Relaxed structures: Mg2SnSiN4

One point defect at a time was put into Mg2SnSiN4: Si vacancy; Mg-on-Si antisite; Sn vacancy. The perfect cell has 32 atoms. Its lattice was held, and the atoms relaxed.

A neutral Mg-on-Si antisite in Mg2SnSiN4 (I-4), 32-atom cell, spin-polarized, relaxed in PBEsol (VASP):
{"group": "I-4", "cell": {"a": 6.662, "c": 17.597}, "sites": [["Mg", "2a", 0, 0, 0], ["Mg", "4e", 0, 0, 0.2444], ["Mg", "4f", 0, 0.5, 0.0013], ["Mg", "8g", 0.2449, 0.7521, 0.3719], ["N", "8g", 0.0003, 0.7824, 0.4429], ["N", "8g", 0.0017, 0.7508, 0.9342], ["N", "8g", 0.0017, 0.2738, 0.6986], ["N", "8g", 0.0042, 0.7164, 0.1932], ["Si", "2b", 0, 0, 0.5], ["Si", "2c", 0, 0.5, 0.25], ["Si", "2d", 0, 0.5, 0.75], ["Sn", "8g", 0.2418, 0.7532, 0.6271]]}
